Crystal record: Sn2Si3C5 (Cm)

The starting structure is that of SiC (F-43m), with 2/5 of the Si replaced by Sn in one ordered arrangement.

Structure relaxed by PBE in the program GPAW. Relaxed separately: the machine-learned potential MACE-MPA-0.

Computing times, on virtual CPUs of a shared server
Method | k-points | One run
PBE (GPAW) | 9×9×9 | 6.9 min on 8 CPUs
MACE-MPA-0 | n/a | under 1 s on 1 CPU
One run is the wall time to compute the 10-atom cell from scratch, at fixed geometry with those k-points, plus any analysis of its bands, orbitals and charges, which differs between methods.

The formation energy's elemental references include diamond-cubic C.

Property | PBE | MACE-MPA-0
Band gap (eV) | 1.11 | n/a
Formation energy (eV/atom) | 0.239 | 0.180
Volume per atom (Å³) | 12.63 | 12.61
Bulk modulus (GPa) | n/a | 178
Harmonic-mean electron mass (m_e) | 0.305 | n/a

In PBE the gap is indirect; the valence edge is mainly C p.

At 0 K, MACE-MPA-0 finds no imaginary vibration in a supercell of 80 atoms. In PBE it is unstable against its elements.

The crystal is monoclinic (Cm). Its primitive cell in fractional coordinates:
a, b, c = 3.284, 5.682, 7.408 Å; α, β, γ = 75.16°, 102.81°, 106.8°
C 0.0238 0.017 0.0307
C 0.597 0.8177 0.3763
C 0.1987 0.569 0.8284
C 0.8077 0.4125 0.2029
C 0.3723 0.179 0.5656
Si 0.7895 0.1485 0.4304
Si 0.0021 0.7556 0.2487
Si 0.2097 0.3526 0.0668
Sn 0.4053 0.9545 0.8562
Sn 0.5938 0.5436 0.644

Si has 4 C at 1.87 to 1.98 Å; Sn has 4 C at 2.14 to 2.20 Å.